Trigonal AgAuSrSnCl6 from first principles

This crystal was derived from Ag2PbSnCl6 (R3) by replacing Pb by Sr, then replacing 50% of the Ag by Au in an ordered pattern.

r2SCAN: meta-GGA DFT (our DFT code), gave the structure
HSE06: hybrid DFT (VASP), at the r2SCAN geometry

Computing times, on virtual CPUs of a shared AMD EPYC server
Method | k-points | One run
r2SCAN (our DFT code) | 4×4×4 | 68 s on 1 CPU
r2SCAN+D3(BJ) (our DFT code) | 4×4×4 | 38 s on 1 CPU
TASK (VASP) | 4×4×4 | not given
HSE06 (VASP) | 3×3×3 | not given
DD-RSH-CAM+SOC (our DFT code) | 3×3×3 | 6.8 min on 4 CPUs
One run is the wall time to compute the 10-atom cell from scratch, at fixed geometry with those k-points, plus any analysis of its bands, orbitals and charges, which differs between methods. One run of DD-RSH-CAM+SOC (our DFT code) leaves out the run for its permittivity.

An atom moved by 1.4 Å as the cell relaxed, so its bonds may not be those that it was built with. A machine-learned potential finds that this structure, once disturbed, distorts and gains at least 36 meV per atom.

The crystal is trigonal (R3). Its primitive cell in JSON:
{"lattice_angstrom": [[3.5274, 2.0365, 6.7439], [-3.5274, 2.0365, 6.7439], [0.0, -4.0731, 6.7439]], "species": ["Cl", "Cl", "Cl", "Cl", "Cl", "Cl", "Au", "Ag", "Sn", "Sr"], "fractional": [[0.537, 0.8868, 0.2305], [0.8868, 0.2305, 0.537], [0.2305, 0.537, 0.8868], [0.0771, 0.7027, 0.4012], [0.7027, 0.4012, 0.0771], [0.4012, 0.0771, 0.7027], [0.0633, 0.0633, 0.0633], [0.4807, 0.4807, 0.4807], [0.2874, 0.2874, 0.2874], [0.8081, 0.8081, 0.8081]]}

Band gap (eV): r2SCAN gives 2.87, HSE06 gives 3.70
Formation energy (eV/atom): r2SCAN gives −1.289
Volume per atom (Å³): r2SCAN gives 29.07
Harmonic-mean electron mass (m_e): r2SCAN gives 0.766

In r2SCAN the gap is indirect. The hybrid DD-RSH-CAM+SOC in our DFT code disagrees on the band gap, giving 4.89 eV. TASK in the program VASP disagrees on the harmonic-mean electron mass, giving 0.995 m_e. Local-orbital rev-vdW-DF2 in the program CP2K has no result, as it relaxes the crystal to another structure.

At 0 K, r2SCAN finds a vibration that is very soft or unstable, though PBEsol in the program GPAW finds no imaginary vibration at the zone centre.